Relaxed structures: TaAu

Hydrostatic pressure was applied to TaAu. The atoms and the lattice relaxed at each pressure.

TaAu (Cmme), relaxed in SCAN+rVV10 (VASP):
{"group": "Cmme", "cell": {"a": 3.86, "b": 4.136, "c": 8.532}, "sites": [["Au", "4g", 0, 0.25, 0.3696], ["Ta", "4g", 0, 0.25, 0.8702]]}

TaAu (Cmme), relaxed in HSE06 (our DFT code):
{"group": "Cmme", "cell": {"a": 3.84, "b": 4.239, "c": 8.65}, "sites": [["Au", "4g", 0, 0.25, 0.3702], ["Ta", "4g", 0, 0.25, 0.8722]]}

TaAu (Cmme), relaxed in WC (SIESTA):
{"group": "Cmme", "cell": {"a": 3.894, "b": 4.149, "c": 8.547}, "sites": [["Au", "4g", 0, 0.25, 0.3723], ["Ta", "4g", 0, 0.25, 0.8711]]}

TaAu (Cmme), at 5 GPa, relaxed in r2SCAN (our DFT code):
{"group": "Cmme", "cell": {"a": 3.799, "b": 4.204, "c": 8.595}, "sites": [["Au", "4g", 0, 0.25, 0.3706], ["Ta", "4g", 0, 0.25, 0.8716]]}

TaAu (Cmme), at 5 GPa, relaxed in PBEsol (our DFT code):
{"group": "Cmme", "cell": {"a": 3.838, "b": 4.127, "c": 8.489}, "sites": [["Au", "4g", 0, 0.25, 0.3714], ["Ta", "4g", 0, 0.25, 0.8706]]}

TaAu (Cmme), at 5 GPa, relaxed in LDA (GPAW):
{"group": "Cmme", "cell": {"a": 3.795, "b": 4.12, "c": 8.475}, "sites": [["Au", "4g", 0, 0.25, 0.3707], ["Ta", "4g", 0, 0.25, 0.8714]]}

TaAu (Cmme), at 5 GPa, relaxed in r2SCAN+SOC (our DFT code):
{"group": "Cmme", "cell": {"a": 3.856, "b": 4.152, "c": 8.535}, "sites": [["Au", "4g", 0, 0.25, 0.3709], ["Ta", "4g", 0, 0.25, 0.8708]]}

TaAu (Cmme), at 5 GPa, relaxed in SCAN+rVV10 (VASP):
{"group": "Cmme", "cell": {"a": 3.825, "b": 4.108, "c": 8.471}, "sites": [["Au", "4g", 0, 0.25, 0.3706], ["Ta", "4g", 0, 0.25, 0.87]]}

TaAu (Cmme), at 5 GPa, relaxed in HSE06 (our DFT code):
{"group": "Cmme", "cell": {"a": 3.804, "b": 4.207, "c": 8.577}, "sites": [["Au", "4g", 0, 0.25, 0.3713], ["Ta", "4g", 0, 0.25, 0.8718]]}

TaAu (Cmme), at 10 GPa, relaxed in r2SCAN (our DFT code):
{"group": "Cmme", "cell": {"a": 3.773, "b": 4.169, "c": 8.533}, "sites": [["Au", "4g", 0, 0.25, 0.3714], ["Ta", "4g", 0, 0.25, 0.8713]]}

TaAu (Cmme), at 10 GPa, relaxed in PBEsol (our DFT code):
{"group": "Cmme", "cell": {"a": 3.813, "b": 4.093, "c": 8.434}, "sites": [["Au", "4g", 0, 0.25, 0.372], ["Ta", "4g", 0, 0.25, 0.8705]]}

TaAu (Cmme), at 10 GPa, relaxed in LDA (GPAW):
{"group": "Cmme", "cell": {"a": 3.762, "b": 4.094, "c": 8.432}, "sites": [["Au", "4g", 0, 0.25, 0.3712], ["Ta", "4g", 0, 0.25, 0.8714]]}

TaAu (Cmme), at 10 GPa, relaxed in r2SCAN+SOC (our DFT code):
{"group": "Cmme", "cell": {"a": 3.829, "b": 4.118, "c": 8.476}, "sites": [["Au", "4g", 0, 0.25, 0.3717], ["Ta", "4g", 0, 0.25, 0.8706]]}

TaAu (Cmme), at 10 GPa, relaxed in SCAN+rVV10 (VASP):
{"group": "Cmme", "cell": {"a": 3.801, "b": 4.08, "c": 8.412}, "sites": [["Au", "4g", 0, 0.25, 0.3713], ["Ta", "4g", 0, 0.25, 0.87]]}

TaAu (Cmme), at 10 GPa, relaxed in HSE06 (our DFT code):
{"group": "Cmme", "cell": {"a": 3.733, "b": 4.2, "c": 8.561}, "sites": [["Au", "4g", 0, 0.25, 0.3721], ["Ta", "4g", 0, 0.25, 0.8722]]}

TaAu (Cmme), at 20 GPa, relaxed in r2SCAN (our DFT code):
{"group": "Cmme", "cell": {"a": 3.723, "b": 4.113, "c": 8.435}, "sites": [["Au", "4g", 0, 0.25, 0.3725], ["Ta", "4g", 0, 0.25, 0.8711]]}

TaAu (Cmme), at 20 GPa, relaxed in PBEsol (our DFT code):
{"group": "Cmme", "cell": {"a": 3.744, "b": 4.054, "c": 8.357}, "sites": [["Au", "4g", 0, 0.25, 0.3728], ["Ta", "4g", 0, 0.25, 0.8704]]}

TaAu (Cmme), at 20 GPa, relaxed in LDA (GPAW):
{"group": "Cmme", "cell": {"a": 3.686, "b": 4.06, "c": 8.374}, "sites": [["Au", "4g", 0, 0.25, 0.3719], ["Ta", "4g", 0, 0.25, 0.8715]]}

TaAu (Cmme), at 20 GPa, relaxed in r2SCAN+SOC (our DFT code):
{"group": "Cmme", "cell": {"a": 3.769, "b": 4.071, "c": 8.384}, "sites": [["Au", "4g", 0, 0.25, 0.3726], ["Ta", "4g", 0, 0.25, 0.8705]]}

TaAu (Cmme), at 20 GPa, relaxed in SCAN+rVV10 (VASP):
{"group": "Cmme", "cell": {"a": 3.717, "b": 4.049, "c": 8.356}, "sites": [["Au", "4g", 0, 0.25, 0.3722], ["Ta", "4g", 0, 0.25, 0.8701]]}

TaAu (Cmme), at 20 GPa, relaxed in HSE06 (our DFT code):
{"group": "Cmme", "cell": {"a": 3.665, "b": 4.142, "c": 8.5}, "sites": [["Au", "4g", 0, 0.25, 0.373], ["Ta", "4g", 0, 0.25, 0.8722]]}

TaAu (Cmme), at 20 GPa, relaxed in WC (SIESTA):
{"group": "Cmme", "cell": {"a": 3.76, "b": 4.061, "c": 8.359}, "sites": [["Au", "4g", 0, 0.25, 0.3737], ["Ta", "4g", 0, 0.25, 0.8707]]}
